Crystal record: CuBi2CrO6 (C2/m)

CuBi2CrO6 was built from CuBi2MnO6 (C2/m) by replacing Mn by Cr.

How was it computed?
Structure relaxed by r2SCAN in our DFT code. Also run on that structure: PBEsol+SOC (VASP). Relaxed separately: PBEsol (our DFT code).

Computing times, on virtual CPUs of a shared AMD EPYC server
Method | k-points | One run
r2SCAN (our DFT code) | 7×7×7 | 2.9 min on 1 CPU
PBEsol (our DFT code) | 7×7×7 | 2 min on 1 CPU
PBEsol+SOC (VASP) | 7×7×7 | not given
r2SCAN (our DFT code, second run) | 7×7×7 | 81 s on 1 CPU
HSE06 (our DFT code) | 7×7×7 | 73 s on 12 CPUs
HISS (our DFT code) | 7×7×7 | 1.7 min on 12 CPUs
PBEsol+DMFT (w2dynamics) | 8×8×8 | not given
One run is the wall time to compute the 10-atom cell from scratch, at fixed geometry with those k-points, plus any analysis of its bands, orbitals and charges, which differs between methods. DMFT's k-points and times are for primitive cells, which can have fewer atoms, and one run covers its bands and all the iterations of its loop.

r2SCAN tends to overstate a metal's moments. r2SCAN often misses the gap of magnetic compounds like this one. The density of states is a broadened average over interpolated bands, and can be 20% or more from the value at the Fermi level itself. Bulk CuBi2CrO6 was computed with parallel spins. At its relaxed geometry under PBEsol, one antiparallel start ends about 50 meV per magnetic atom higher, and no other order was tried. That test may not hold for r2SCAN, which finds much larger moments.

Where are the atoms?
{"space_group": "C2/m (No. 12)", "abc_angstrom": [9.934, 5.307, 5.198], "angles": [90, 117.29, 90], "sites": [["O", "4i", 0.303, 0, 0.1989], ["O", "8j", 0.0717, 0.2517, 0.3077], ["Cr", "2d", 0, 0.5, 0.5], ["Cu", "2a", 0, 0, 0], ["Bi", "4i", 0.2491, 0, 0.7237]]}

What does the calculation predict?
Property | r2SCAN | PBEsol | PBEsol+SOC
Formation energy (eV/atom) | −1.366 | n/a | n/a
Spin moment per atom (μB) | 0.30 | 0.10 | 0.24
Volume per atom (Å³) | 12.18 | n/a | n/a
Density of states at E_F (states/eV per atom) | 0.28 | 0.34 | 0.52
Highest phonon at Γ (cm⁻¹) | 619 | n/a | n/a

It has no band gap in r2SCAN, and the states at the Fermi level are mainly Cr d and O p. Dynamical mean-field theory (PBEsol+DMFT in w2dynamics; U = 5.7 eV and J = 0.7 eV on Cr d; U = 9.4 eV and J = 0.98 eV on Cu d; a static U of 8 eV on O p) describes the paramagnet at 600 K. Such results depend on U and J, and some true Mott insulators stay metals. The paramagnet is a metal whose carriers scatter strongly off the large moments of Cr, so no mass enhancement is given. It has unscreened d moments of up to 2.1 μB.

What is known of its stability?
At 0 K, r2SCAN finds it unstable, with imaginary vibration at the zone centre (down to 58i cm⁻¹).